Relaxed structures: TiNiSb

In TiNiSb, every Ti atom was replaced by Zr or Ta. Each began in the structure of TiNiSb, and the atoms and the lattice relaxed within its symmetry.

TiNiSb (P63mc), relaxed in PBEsol (our DFT code):
{"group": "P6_3mc", "cell": {"a": 4.218, "c": 6.258}, "sites": [["Ni", "2b", "1/3", "2/3", 0.1511], ["Sb", "2b", "1/3", "2/3", 0.7495], ["Ti", "2a", 0, 0, 0.5]]}

TiNiSb (P63mc), relaxed in LDA (Quantum ESPRESSO):
{"group": "P6_3mc", "cell": {"a": 4.176, "c": 6.227}, "sites": [["Ni", "2b", "1/3", "2/3", 0.1498], ["Sb", "2b", "1/3", "2/3", 0.75], ["Ti", "2a", 0, 0, 0.0008]]}

TiNiSb (P63mc), relaxed in r2SCAN+rVV10 (our DFT code):
{"group": "P6_3mc", "cell": {"a": 4.216, "c": 6.407}, "sites": [["Ni", "2b", "1/3", "2/3", 0.1416], ["Sb", "2b", "1/3", "2/3", 0.7522], ["Ti", "2a", 0, 0, 0.0068]]}

ZrNiSb (P63mc), relaxed in PBEsol (our DFT code):
{"group": "P6_3mc", "cell": {"a": 4.331, "c": 6.561}, "sites": [["Ni", "2b", "1/3", "2/3", 0.1522], ["Sb", "2b", "1/3", "2/3", 0.7499], ["Zr", "2a", 0, 0, 0.4985]]}

ZrNiSb (P63mc), relaxed in LDA (Quantum ESPRESSO):
{"group": "P6_3mc", "cell": {"a": 4.293, "c": 6.527}, "sites": [["Ni", "2b", "1/3", "2/3", 0.1511], ["Sb", "2b", "1/3", "2/3", 0.7503], ["Zr", "2a", 0, 0, 0.4992]]}

ZrNiSb (P63mc), relaxed in r2SCAN+rVV10 (our DFT code):
{"group": "P6_3mc", "cell": {"a": 4.347, "c": 6.649}, "sites": [["Ni", "2b", "1/3", "2/3", 0.1462], ["Sb", "2b", "1/3", "2/3", 0.7518], ["Zr", "2a", 0, 0, 0.0026]]}

TaNiSb (P63/mmc), unstable to distortion according to a learned potential, relaxed in PBEsol (our DFT code):
{"group": "P6_3/mmc", "cell": {"a": 4.44, "c": 5.592}, "sites": [["Ni", "2d", "1/3", "2/3", 0.75], ["Sb", "2c", "1/3", "2/3", 0.25], ["Ta", "2a", 0, 0, 0]]}

TaNiSb (P63/mmc), unstable to distortion according to a learned potential, relaxed in LDA (Quantum ESPRESSO):
{"group": "P6_3/mmc", "cell": {"a": 4.403, "c": 5.555}, "sites": [["Ni", "2d", "1/3", "2/3", 0.75], ["Sb", "2c", "1/3", "2/3", 0.25], ["Ta", "2a", 0, 0, 0]]}

TaNiSb (P63/mmc), unstable to distortion according to a learned potential, relaxed in r2SCAN+rVV10 (our DFT code):
{"group": "P6_3/mmc", "cell": {"a": 4.452, "c": 5.593}, "sites": [["Ni", "2d", "1/3", "2/3", 0.75], ["Sb", "2c", "1/3", "2/3", 0.25], ["Ta", "2a", 0, 0, 0]]}

ZrNiSb (P63mc), held on the lattice of TiNiSb, relaxed in r2SCAN (our DFT code):
{"group": "P6_3mc", "cell": {"a": 4.225, "c": 6.467}, "sites": [["Ni", "2b", "1/3", "2/3", 0.1567], ["Sb", "2b", "1/3", "2/3", 0.7491], ["Zr", "2a", 0, 0, 0.4947]]}

ZrNiSb (P63mc), held on the lattice of TiNiSb, relaxed in PBEsol (our DFT code):
{"group": "P6_3mc", "cell": {"a": 4.218, "c": 6.258}, "sites": [["Ni", "2b", "1/3", "2/3", 0.1653], ["Sb", "2b", "1/3", "2/3", 0.7456], ["Zr", "2a", 0, 0, 0.4896]]}

ZrNiSb (P63mc), held on the lattice of TiNiSb, relaxed in LDA (Quantum ESPRESSO):
{"group": "P6_3mc", "cell": {"a": 4.176, "c": 6.227}, "sites": [["Ni", "2b", "1/3", "2/3", 0.1645], ["Sb", "2b", "1/3", "2/3", 0.7461], ["Zr", "2a", 0, 0, 0.49]]}

ZrNiSb (P63mc), held on the lattice of TiNiSb, relaxed in r2SCAN+rVV10 (our DFT code):
{"group": "P6_3mc", "cell": {"a": 4.215, "c": 6.406}, "sites": [["Ni", "2b", "1/3", "2/3", 0.1592], ["Sb", "2b", "1/3", "2/3", 0.7483], ["Zr", "2a", 0, 0, 0.4932]]}
